Orthorhombic W2AlCN2 from first principles

W2AlCN2 was derived from W2MoCN2 (Amm2; itself made from WN by substitution) by replacing Mo by Al.

Method
Structure relaxed by r2SCAN in our DFT code. Relaxed separately: PBE (VASP) and the machine-learned potential SevenNet-l3i5.

Computing times, on virtual CPUs of a shared Intel Xeon (Granite Rapids) server
Method | k-points | One run
r2SCAN (our DFT code) | 12×12×12 | 4.5 min on 1 CPU
r2SCAN (VASP) | 12×12×12 | not given
PBE (VASP) | 12×12×12 | not given
SevenNet-l3i5 | n/a | under 1 s on 1 CPU
One run is the wall time to compute the 6-atom cell from scratch, at fixed geometry with those k-points, plus any analysis of its bands, orbitals and charges, which differs between methods.

A machine-learned potential finds that this structure, once disturbed, distorts and gains at least 124 meV per atom. The density of states is a broadened average over interpolated bands, and can be 20% or more from the value at the Fermi level itself. The formation energy's elemental references include diamond-cubic C.

Structure
The crystal is orthorhombic (Amm2). Its primitive cell in JSON:
{"lattice_angstrom": [[0.0, -2.8808, 0.0], [2.7886, 0.0, 0.0], [0.0, 1.4404, 7.5369]], "species": ["C", "N", "N", "Al", "W", "W"], "fractional": [[0.1076, 0.0, 0.2153], [0.4464, 0.0, 0.8928], [0.781, 0.0, 0.562], [0.6593, 0.5, 0.3186], [0.0019, 0.5, 0.0039], [0.337, 0.5, 0.6741]]}

Properties
Formation energy (eV/atom): r2SCAN gives −0.133, PBE gives −0.062, SevenNet-l3i5 gives −0.037
Volume per atom (Å³): r2SCAN gives 10.09, PBE gives 10.29, SevenNet-l3i5 gives 10.15
Density of states at E_F (states/eV per atom): r2SCAN gives 0.30, PBE gives 0.33

It has no band gap in r2SCAN, and the states at the Fermi level are mainly W d.

Stability
At 0 K, SevenNet-l3i5 finds it unstable, with imaginary vibration at the zone centre (down to 199i cm⁻¹).